Relaxed structures: InBiS2

In InBiS2, every Bi atom was replaced by As, Sb or La. Each began in the structure of InBiS2, and the atoms and the lattice relaxed within its symmetry.

InBiS2 (C2/m), relaxed in r2SCAN (VASP):
{"group": "C2/m", "cell": {"a": 17.025, "b": 3.764, "c": 6.535, "beta": 97.11}, "sites": [["Bi", "4i", 0.2494, 0, 0.7209], ["In", "2a", 0, 0, 0], ["In", "2d", 0, 0.5, 0.5], ["S", "4i", 0.0849, 0.5, 0.1962], ["S", "4i", 0.0867, 0, 0.6923]]}

InAsS2 (C2/m), relaxed in PBEsol (VASP):
{"group": "C2/m", "cell": {"a": 15.937, "b": 3.745, "c": 6.653, "beta": 93.86}, "sites": [["As", "4i", 0.241, 0, 0.3684], ["In", "2a", 0, 0, 0], ["In", "2d", 0, 0.5, 0.5], ["S", "4i", 0.085, 0.5, 0.8335], ["S", "4i", 0.0961, 0, 0.3501]]}

InSbS2 (C2/m), unstable to distortion according to a learned potential, relaxed in r2SCAN (VASP):
{"group": "C2/m", "cell": {"a": 16.682, "b": 3.958, "c": 6.503, "beta": 93.16}, "sites": [["In", "2a", 0, 0, 0], ["In", "2d", 0, 0.5, 0.5], ["S", "4i", 0.0822, 0.5, 0.8376], ["S", "4i", 0.0886, 0, 0.3527], ["Sb", "4i", 0.2395, 0, 0.3365]]}

InSbS2 (C2/m), unstable to distortion according to a learned potential, relaxed in PBEsol (VASP):
{"group": "C2/m", "cell": {"a": 16.434, "b": 3.926, "c": 6.428, "beta": 90.39}, "sites": [["In", "2a", 0, 0, 0], ["In", "2d", 0, 0.5, 0.5], ["S", "4i", 0.0848, 0.5, 0.831], ["S", "4i", 0.0887, 0, 0.3451], ["Sb", "4i", 0.2443, 0, 0.332]]}
